Relaxed structures: W3MoO12

Hydrostatic pressure was applied to W3MoO12. The atoms and the lattice relaxed at each pressure.

W3MoO12 (P4mm), unstable to distortion according to a learned potential, relaxed in PBEsol (GPAW) (doubtful):
{"group": "P4mm", "cell": {"a": 7.494, "c": 3.961}, "sites": [["Mo", "1b", 0.5, 0.5, 0.0739], ["O", "1a", 0, 0, 0.5106], ["O", "1b", 0.5, 0.5, 0.5037], ["O", "2c", 0, 0.5, 0.4901], ["O", "4e", 0, 0.25, 0.0007], ["O", "4f", 0.2508, 0.5, 0.9992], ["W", "1a", 0, 0, 0.07], ["W", "2c", 0, 0.5, 0.931]]}

W3MoO12 (P4mm), at 8 GPa, relaxed in PBEsol (GPAW) (doubtful):
{"group": "P4mm", "cell": {"a": 7.415, "c": 3.869}, "sites": [["Mo", "1b", 0.5, 0.5, 0.0756], ["O", "1a", 0, 0, 0.5226], ["O", "1b", 0.5, 0.5, 0.5153], ["O", "2c", 0, 0.5, 0.4786], ["O", "4e", 0, 0.25, 0.0012], ["O", "4f", 0.2511, 0.5, 0.9982], ["W", "1a", 0, 0, 0.0718], ["W", "2c", 0, 0.5, 0.93]]}

W3MoO12 (P4mm), at 12 GPa, relaxed in PBEsol (GPAW) (doubtful):
{"group": "P4mm", "cell": {"a": 7.375, "c": 3.841}, "sites": [["Mo", "1b", 0.5, 0.5, 0.0773], ["O", "1a", 0, 0, 0.5276], ["O", "1b", 0.5, 0.5, 0.5199], ["O", "2c", 0, 0.5, 0.4741], ["O", "4e", 0, 0.25, 0.0015], ["O", "4f", 0.2512, 0.5, 0.9977], ["W", "1a", 0, 0, 0.0741], ["W", "2c", 0, 0.5, 0.9281]]}

W3MoO12 (P4mm), at 16 GPa, relaxed in PBEsol (GPAW) (doubtful):
{"group": "P4mm", "cell": {"a": 7.336, "c": 3.817}, "sites": [["Mo", "1b", 0.5, 0.5, 0.0799], ["O", "1a", 0, 0, 0.5325], ["O", "1b", 0.5, 0.5, 0.5241], ["O", "2c", 0, 0.5, 0.4697], ["O", "4e", 0, 0.2501, 0.0019], ["O", "4f", 0.2513, 0.5, 0.9971], ["W", "1a", 0, 0, 0.0773], ["W", "2c", 0, 0.5, 0.9255]]}
